Monoclinic MgInGaSnN4 from first principles

MgInGaSnN4 was modelled from MgGa2SnN4 (Pm; itself made from InGaN2 by substitution) by replacing 50% of the Ga by In in an ordered pattern.

The geometry is from PBEsol (our DFT code, 420 eV cutoff) under symmetry constraints. Single-point runs followed with the hybrid HSE06@PBE (GPAW). Values from the machine-learned potential MACE-MPA-0 follow a separate relaxation.

Computing times, on virtual CPUs of a shared Intel Xeon (Granite Rapids) server
Method | k-points | One run
PBEsol (our DFT code) | 5×8×4 | 58 s on 1 CPU
rSCAN (VASP) | 5×8×4 | not given
HSE06@PBE (GPAW) | 3×4×3 | not given
MACE-MPA-0 | n/a | under 1 s on 1 CPU
One run is the wall time to compute the 8-atom cell from scratch, at fixed geometry with those k-points, plus any analysis of its bands, orbitals and charges, which differs between methods.

data_MgInGaSnN4
_symmetry_space_group_name_H-M 'Pm'
_symmetry_Int_Tables_number 6
_cell_length_a 5.465
_cell_length_b 3.364
_cell_length_c 5.925
_cell_angle_alpha 90
_cell_angle_beta 90.16
_cell_angle_gamma 90
loop_
_atom_site_label
_atom_site_fract_x
_atom_site_fract_y
_atom_site_fract_z
N1 0.8944 0.5 0.8344
N2 0.379 0 0.0198
N3 0.8614 0 0.3363
N4 0.3848 0.5 0.4747
Mg1 0.9994 0.5 0.4931
In1 0.4945 0.5 0.8189
Ga1 0.5062 0 0.3362
Sn1 0.9972 0 0.0199

At 0 K, PBEsol finds no imaginary vibration at the zone centre.

Property | PBEsol | HSE06@PBE | MACE-MPA-0
Band gap (eV) | 0.52 | 1.64 | n/a
Formation energy (eV/atom) | −0.318 | n/a | −0.292
Volume per atom (Å³) | 13.62 | n/a | 14.11
Bulk modulus (GPa) | 140 | n/a | 125
Harmonic-mean electron mass (m_e) | 0.088 | n/a | n/a

In PBEsol the gap is direct; the valence edge is mainly N p. Local-orbital PBEsol in the program SIESTA disagrees on the formation energy, giving −0.462 eV/atom. Local-orbital PBE+D3 in the program CP2K has no result, as it failed a test of convergence.